Relaxed structures: Fe3RhN

Biaxial strain was applied to Fe3RhN in the (111) plane. Positive strain is tensile. Indices refer to the conventional cell of the ordered crystal (Pm-3m). The atoms and the rest of the lattice relaxed, so that the only stress is the imposed one.

Fe3RhN (Pm-3m), spin-polarized, relaxed in LDA (Quantum ESPRESSO):
{"group": "Pm-3m", "cell": {"a": 3.713}, "sites": [["Fe", "3c", 0, 0.5, 0.5], ["N", "1b", 0.5, 0.5, 0.5], ["Rh", "1a", 0, 0, 0]]}

Fe3RhN (Pm-3m), spin-polarized, relaxed in r2SCAN (VASP) (doubtful):
{"group": "Pm-3m", "cell": {"a": 3.842}, "sites": [["Fe", "3c", 0, 0.5, 0.5], ["N", "1b", 0.5, 0.5, 0.5], ["Rh", "1a", 0, 0, 0]]}

Fe3RhN (Pm-3m), spin-polarized, relaxed in PBE (CP2K) (doubtful):
{"group": "Pm-3m", "cell": {"a": 3.854}, "sites": [["Fe", "3c", 0, 0.5, 0.5], ["N", "1b", 0.5, 0.5, 0.5], ["Rh", "1a", 0, 0, 0]]}

Fe3RhN (Pm-3m), -1.6% biaxial strain in the (111) plane, spin-polarized, relaxed in LDA (Quantum ESPRESSO):
{"group": "R-3m", "cell": {"a": 5.167, "c": 6.514}, "sites": [["Fe", "9e", 0, 0.5, 0], ["N", "3b", 0, 0, 0.5], ["Rh", "3a", 0, 0, 0]]}

Fe3RhN (Pm-3m), -1.6% biaxial strain in the (111) plane, spin-polarized, relaxed in r2SCAN (VASP) (doubtful):
{"group": "R-3m", "cell": {"a": 5.346, "c": 6.884}, "sites": [["Fe", "9e", 0, 0.5, 0], ["N", "3b", 0, 0, 0.5], ["Rh", "3a", 0, 0, 0]]}

Fe3RhN (Pm-3m), -1.6% biaxial strain in the (111) plane, spin-polarized, relaxed in PBE (CP2K) (doubtful):
{"group": "R-3m", "cell": {"a": 5.363, "c": 6.798}, "sites": [["Fe", "9e", 0, 0.5, 0], ["N", "3b", 0, 0, 0.5], ["Rh", "3a", 0, 0, 0]]}

Fe3RhN (Pm-3m), -0.8% biaxial strain in the (111) plane, spin-polarized, relaxed in LDA (Quantum ESPRESSO):
{"group": "R-3m", "cell": {"a": 5.209, "c": 6.473}, "sites": [["Fe", "9e", 0, 0.5, 0], ["N", "3b", 0, 0, 0.5], ["Rh", "3a", 0, 0, 0]]}

Fe3RhN (Pm-3m), -0.8% biaxial strain in the (111) plane, spin-polarized, relaxed in r2SCAN (VASP) (doubtful):
{"group": "R-3m", "cell": {"a": 5.39, "c": 6.826}, "sites": [["Fe", "9e", 0, 0.5, 0], ["N", "3b", 0, 0, 0.5], ["Rh", "3a", 0, 0, 0]]}

Fe3RhN (Pm-3m), -0.8% biaxial strain in the (111) plane, spin-polarized, relaxed in PBE (CP2K) (doubtful):
{"group": "R-3m", "cell": {"a": 5.407, "c": 6.736}, "sites": [["Fe", "9e", 0, 0.5, 0], ["N", "3b", 0, 0, 0.5], ["Rh", "3a", 0, 0, 0]]}

Fe3RhN (Pm-3m), +0.8% biaxial strain in the (111) plane, spin-polarized, relaxed in LDA (Quantum ESPRESSO):
{"group": "R-3m", "cell": {"a": 5.293, "c": 6.389}, "sites": [["Fe", "9e", 0, 0.5, 0], ["N", "3b", 0, 0, 0.5], ["Rh", "3a", 0, 0, 0]]}

Fe3RhN (Pm-3m), +0.8% biaxial strain in the (111) plane, spin-polarized, relaxed in r2SCAN (VASP) (doubtful):
{"group": "R-3m", "cell": {"a": 5.477, "c": 6.551}, "sites": [["Fe", "9e", 0, 0.5, 0], ["N", "3b", 0, 0, 0.5], ["Rh", "3a", 0, 0, 0]]}

Fe3RhN (Pm-3m), +0.8% biaxial strain in the (111) plane, spin-polarized, relaxed in PBE (CP2K) (doubtful):
{"group": "R-3m", "cell": {"a": 5.494, "c": 6.615}, "sites": [["Fe", "9e", 0, 0.5, 0], ["N", "3b", 0, 0, 0.5], ["Rh", "3a", 0, 0, 0]]}

Fe3RhN (Pm-3m), +1.6% biaxial strain in the (111) plane, spin-polarized, relaxed in LDA (Quantum ESPRESSO):
{"group": "R-3m", "cell": {"a": 5.335, "c": 6.343}, "sites": [["Fe", "9e", 0, 0.5, 0], ["N", "3b", 0, 0, 0.5], ["Rh", "3a", 0, 0, 0]]}

Fe3RhN (Pm-3m), +1.6% biaxial strain in the (111) plane, spin-polarized, relaxed in r2SCAN (VASP) (doubtful):
{"group": "R-3m", "cell": {"a": 5.52, "c": 6.474}, "sites": [["Fe", "9e", 0, 0.5, 0], ["N", "3b", 0, 0, 0.5], ["Rh", "3a", 0, 0, 0]]}

Fe3RhN (Pm-3m), +1.6% biaxial strain in the (111) plane, spin-polarized, relaxed in PBE (CP2K) (doubtful):
{"group": "R-3m", "cell": {"a": 5.537, "c": 6.556}, "sites": [["Fe", "9e", 0, 0.5, 0], ["N", "3b", 0, 0, 0.5], ["Rh", "3a", 0, 0, 0]]}

Fe3RhN (Pm-3m), +1.6% biaxial strain in the (111) plane, other dimensions held, spin-polarized, relaxed in LDA (Quantum ESPRESSO):
{"group": "R-3m", "cell": {"a": 5.335, "c": 6.431}, "sites": [["Fe", "9e", 0, 0.5, 0], ["N", "3b", 0, 0, 0.5], ["Rh", "3a", 0, 0, 0]]}

Fe3RhN (Pm-3m), +1.6% biaxial strain in the (111) plane, other dimensions held, spin-polarized, relaxed in r2SCAN (VASP) (doubtful):
{"group": "R-3m", "cell": {"a": 5.52, "c": 6.654}, "sites": [["Fe", "9e", 0, 0.5, 0], ["N", "3b", 0, 0, 0.5], ["Rh", "3a", 0, 0, 0]]}

Fe3RhN (Pm-3m), +1.6% biaxial strain in the (111) plane, other dimensions held, spin-polarized, relaxed in PBE (CP2K) (doubtful):
{"group": "R-3m", "cell": {"a": 5.537, "c": 6.675}, "sites": [["Fe", "9e", 0, 0.5, 0], ["N", "3b", 0, 0, 0.5], ["Rh", "3a", 0, 0, 0]]}
